Relaxed structures: Ga5AlN4P2

In Ga5AlN4P2, one Ga atom in 10 (next to 4 N) was replaced by B or Fe. All runs used one cell of 24 atoms, in which the atoms and the lattice relaxed.

Ga5AlN4P2 (R3), relaxed in HSE06:
{"group": "R3", "cell": {"a": 5.874, "c": 16.727}, "sites": [["Al", "3a", 0, 0, 0.4775], ["Ga", "3a", 0, 0, 0.1611], ["Ga", "3a", 0, 0, 0.8354], ["Ga", "9b", 0.0434, 0.6816, 0.675], ["N", "3a", 0, 0, 0.9598], ["N", "9b", 0.0046, 0.6693, 0.7924], ["P", "3a", 0, 0, 0.2977], ["P", "3a", 0, 0, 0.6164]]}

Ga5AlN4P2 (R3), relaxed in r2SCAN+rVV10:
{"group": "R3", "cell": {"a": 5.859, "c": 16.693}, "sites": [["Al", "3a", 0, 0, 0.4776], ["Ga", "3a", 0, 0, 0.1612], ["Ga", "3a", 0, 0, 0.8354], ["Ga", "9b", 0.0431, 0.6815, 0.6749], ["N", "3a", 0, 0, 0.9595], ["N", "9b", 0.0046, 0.6693, 0.7925], ["P", "3a", 0, 0, 0.2976], ["P", "3a", 0, 0, 0.6166]]}

B substituting for Ga (next to 4 N) in Ga5AlN4P2 (R3), 1 in 10, relaxed in HSE06:
24
Lattice="-5.8043 0 0 -2.9021 -5.0266 0 2.9021 -1.6755 10.8486" pbc="T T T"
P -5.804 -3.351 0.488
P -2.902 -1.676 0.883
N -2.902 -5.027 0.956
B -2.902 -5.027 2.691
Ga -5.804 -3.351 2.743
Al -2.902 -1.676 3.152
N -4.532 -4.946 3.262
N -2.017 -3.656 3.262
N -5.059 -1.452 3.262
Ga -4.762 -4.759 5.206
Ga -1.741 -3.549 5.206
Ga 0.699 -1.745 5.206
P -2.902 -1.676 5.803
N 0 -3.351 6.004
P -2.902 -5.027 6.38
Ga 0 -3.351 8.103
Ga -2.902 -1.676 8.157
Al -2.902 -5.027 8.67
N -4.909 -5.057 8.827
N -1.925 -3.274 8.827
N 1.029 -1.723 8.827
Ga 0.733 -5.208 10.802
Ga -1.974 -3.057 10.802
Ga 1.242 -1.788 10.802

B substituting for Ga (next to 4 N) in Ga5AlN4P2 (R3), 1 in 10, relaxed in PBEsol:
24
Lattice="-5.7941 0 0 -2.897 -5.0178 0 2.897 -1.6726 10.837" pbc="T T T"
P -5.794 -3.345 0.475
P -2.897 -1.673 0.894
N -2.897 -5.018 0.976
B -2.897 -5.018 2.683
Ga -5.794 -3.345 2.736
Al -2.897 -1.673 3.169
N -4.512 -4.933 3.252
N -2.016 -3.662 3.252
N -5.06 -1.441 3.252
Ga -4.746 -4.746 5.197
Ga -1.737 -3.552 5.197
Ga 0.689 -1.737 5.197
P -2.897 -1.673 5.785
N 0 -3.345 6.003
P -2.897 -5.018 6.389
Ga 0 -3.345 8.089
Ga -2.897 -1.673 8.137
Al -2.897 -5.018 8.683
N -4.907 -5.047 8.813
N -1.917 -3.263 8.813
N 1.03 -1.726 8.813
Ga 0.722 -5.199 10.789
Ga -1.967 -3.043 10.789
Ga 1.245 -1.793 10.789

B substituting for Ga (next to 4 N) in Ga5AlN4P2 (R3), 1 in 10, relaxed in r2SCAN:
24
Lattice="-5.8071 0 0 -2.9036 -5.0291 0 2.9036 -1.6764 10.8535" pbc="T T T"
P -5.807 -3.353 0.49
P -2.904 -1.676 0.874
N -2.904 -5.029 0.957
B -2.904 -5.029 2.693
Ga -5.807 -3.353 2.745
Al -2.904 -1.676 3.148
N -4.539 -4.951 3.266
N -2.019 -3.652 3.266
N -5.057 -1.455 3.266
Ga -4.77 -4.767 5.213
Ga -1.744 -3.544 5.213
Ga 0.706 -1.747 5.213
P -2.904 -1.676 5.809
N 0 -3.353 6.01
P -2.904 -5.029 6.374
Ga 0 -3.353 8.108
Ga -2.904 -1.676 8.159
Al -2.904 -5.029 8.666
N -4.91 -5.06 8.83
N -1.927 -3.276 8.83
N 1.03 -1.722 8.83
Ga 0.738 -5.21 10.807
Ga -1.978 -3.063 10.807
Ga 1.24 -1.785 10.807

B substituting for Ga (next to 4 N) in Ga5AlN4P2 (R3), 1 in 10, relaxed in r2SCAN+rVV10:
24
Lattice="-5.7924 0 0 -2.8962 -5.0163 0 2.8962 -1.6721 10.8305" pbc="T T T"
P -5.792 -3.344 0.485
P -2.896 -1.672 0.879
N -2.896 -5.016 0.959
B -2.896 -5.016 2.683
Ga -5.792 -3.344 2.737
Al -2.896 -1.672 3.149
N -4.527 -4.936 3.257
N -2.011 -3.644 3.257
N -5.047 -1.452 3.257
Ga -4.754 -4.752 5.201
Ga -1.738 -3.539 5.201
Ga 0.7 -1.741 5.201
P -2.896 -1.672 5.794
N 0 -3.344 6.001
P -2.896 -5.016 6.368
Ga 0 -3.344 8.088
Ga -2.896 -1.672 8.137
Al -2.896 -5.016 8.657
N -4.901 -5.046 8.809
N -1.92 -3.266 8.809
N 1.028 -1.721 8.809
Ga 0.732 -5.197 10.783
Ga -1.97 -3.052 10.783
Ga 1.238 -1.784 10.783

Fe substituting for Ga (next to 4 N) in Ga5AlN4P2 (R3), 1 in 10, spin-polarized, relaxed in HSE06:
24
Lattice="-5.8815 0 0 -2.9408 -5.0935 0 2.9408 -1.6978 11.1605" pbc="T T T"
P -5.882 -3.396 0.6
N -2.941 -5.094 0.67
P -2.941 -1.698 0.836
Fe -2.941 -5.094 2.764
Ga -5.881 -3.396 2.889
Al -2.941 -1.698 3.167
N -4.917 -5.072 3.48
N -1.934 -3.393 3.48
N -4.912 -1.722 3.48
Ga -4.95 -4.874 5.442
Ga -1.746 -3.463 5.442
Ga 0.814 -1.85 5.442
P -2.941 -1.698 6.186
N 0 -3.396 6.259
P -2.941 -5.094 6.409
Ga 0 -3.396 8.337
Ga -2.941 -1.698 8.469
Al -2.941 -5.094 8.737
N -4.92 -5.102 9.051
N -1.959 -3.375 9.051
N 0.997 -1.71 9.051
Ga 0.811 -5.239 11.017
Ga -2.002 -3.176 11.017
Ga 1.191 -1.772 11.017

Fe substituting for Ga (next to 4 N) in Ga5AlN4P2 (R3), 1 in 10, spin-polarized, relaxed in PBEsol:
24
Lattice="-5.8676 0 0 -2.9338 -5.0815 0 2.9338 -1.6938 11.1388" pbc="T T T"
P -5.868 -3.388 0.585
N -2.934 -5.081 0.707
P -2.934 -1.694 0.848
Fe -2.934 -5.081 2.76
Ga -5.868 -3.388 2.878
Al -2.934 -1.694 3.182
N -4.902 -5.056 3.466
N -1.927 -3.39 3.466
N -4.906 -1.717 3.466
Ga -4.929 -4.855 5.422
Ga -1.74 -3.467 5.422
Ga 0.802 -1.842 5.422
P -2.934 -1.694 6.154
N 0 -3.388 6.255
P -2.934 -5.081 6.411
Ga 0 -3.388 8.315
Ga -2.934 -1.694 8.439
Al -2.934 -5.081 8.741
N -4.916 -5.091 9.03
N -1.951 -3.36 9.03
N 0.999 -1.712 9.03
Ga 0.799 -5.227 10.997
Ga -1.992 -3.159 10.997
Ga 1.194 -1.776 10.997

Fe substituting for Ga (next to 4 N) in Ga5AlN4P2 (R3), 1 in 10, spin-polarized, relaxed in r2SCAN:
24
Lattice="-5.8795 0 0 -2.9398 -5.0918 0 2.9398 -1.6973 11.1659" pbc="T T T"
P -5.88 -3.395 0.607
N -2.94 -5.092 0.677
P -2.94 -1.697 0.826
Fe -2.94 -5.092 2.768
Ga -5.88 -3.395 2.893
Al -2.94 -1.697 3.157
N -4.924 -5.073 3.485
N -1.932 -3.383 3.485
N -4.904 -1.727 3.485
Ga -4.952 -4.877 5.445
Ga -1.747 -3.457 5.445
Ga 0.82 -1.85 5.445
P -2.94 -1.697 6.196
N 0 -3.395 6.264
P -2.94 -5.092 6.4
Ga 0 -3.395 8.342
Ga -2.94 -1.697 8.474
Al -2.94 -5.092 8.729
N -4.914 -5.102 9.056
N -1.961 -3.377 9.056
N 0.996 -1.705 9.056
Ga 0.816 -5.238 11.025
Ga -2.004 -3.18 11.025
Ga 1.188 -1.766 11.025

Fe substituting for Ga (next to 4 N) in Ga5AlN4P2 (R3), 1 in 10, spin-polarized, relaxed in r2SCAN+rVV10:
24
Lattice="-5.8652 0 0 -2.9326 -5.0794 0 2.9326 -1.6931 11.1403" pbc="T T T"
P -5.865 -3.386 0.601
N -2.933 -5.079 0.681
P -2.933 -1.693 0.831
Fe -2.933 -5.079 2.758
Ga -5.865 -3.386 2.883
Al -2.933 -1.693 3.158
N -4.91 -5.059 3.475
N -1.926 -3.377 3.475
N -4.894 -1.722 3.475
Ga -4.937 -4.862 5.431
Ga -1.742 -3.452 5.431
Ga 0.814 -1.845 5.431
P -2.933 -1.693 6.177
N 0 -3.386 6.254
P -2.933 -5.079 6.392
Ga 0 -3.386 8.321
Ga -2.933 -1.693 8.452
Al -2.933 -5.079 8.717
N -4.905 -5.088 9.034
N -1.954 -3.366 9.034
N 0.994 -1.704 9.034
Ga 0.81 -5.224 10.999
Ga -1.997 -3.169 10.999
Ga 1.187 -1.765 10.999
